Relaxed structures from a DFT study of InP (F-43m) with Si on 3.12% of the In sites (6.1×10²⁰ cm⁻³); periodic array of neutral dopants, at the undoped r2SCAN+rVV10 lattice

They can include metastable forms, forms that only their symmetry keeps from distorting, and reference structures, such as a clean host or a free molecule. Many lattices were held, and may come from another functional.

A doped cell (31 In, 32 P and 1 Si atoms), relaxed in r2SCAN on the undoped crystal's lattice:
64
Lattice="11.7714 0 0 0 11.7714 0 0 0 11.7714" pbc="T T T"
In 5.886 -0.001 0
In 8.863 2.909 0.017
In 0 5.886 -0.001
In 5.885 5.886 -0.001
In 2.909 8.862 0.017
Si -0.001 11.768 0.001
P 1.332 1.333 1.331
P 10.436 10.438 1.335
P 7.354 1.47 1.471
P 4.391 4.391 1.46
P 10.301 4.419 1.471
P 1.471 7.353 1.471
P 7.382 7.382 1.46
P 4.418 10.3 1.471
In 8.862 0.017 2.911
In 5.877 2.943 2.944
In 11.755 2.909 2.909
In 2.944 5.876 2.944
In 8.828 5.895 2.944
In 5.894 8.828 2.944
In 0.017 8.862 2.909
In 2.908 11.754 2.908
P 4.39 1.459 4.39
P 10.302 1.471 4.418
P 1.46 4.391 4.391
P 7.359 4.413 4.412
P 4.412 7.359 4.413
P 10.312 7.382 4.39
P 1.471 10.301 4.417
P 7.381 10.31 4.39
In 0 -0.001 5.886
In 5.886 -0.001 5.885
In 2.944 2.944 5.877
In 8.828 2.943 5.893
In 0 5.886 5.886
In 5.886 5.886 5.885
In 2.943 8.829 5.894
In 8.827 8.828 5.878
P 1.471 1.471 7.354
P 7.381 1.461 7.381
P 4.413 4.413 7.359
P 10.31 4.39 7.38
P 1.459 7.382 7.381
P 7.359 7.358 7.36
P 4.391 10.311 7.381
P 10.3 10.3 7.354
In 5.895 2.944 8.829
In 2.943 5.895 8.828
In 8.829 5.876 8.829
In 5.877 8.829 8.828
In 2.91 0.016 8.863
In 0.016 2.91 8.862
In 11.754 8.863 8.863
In 8.862 11.755 8.862
P 4.418 1.471 10.301
P 1.471 4.418 10.3
P 7.382 4.391 10.313
P 4.39 7.382 10.311
P 10.301 7.354 10.301
P 7.354 10.301 10.3
P 10.441 1.332 10.439
P 1.333 10.439 10.438
In 2.909 2.91 11.754
In 8.862 8.863 11.753
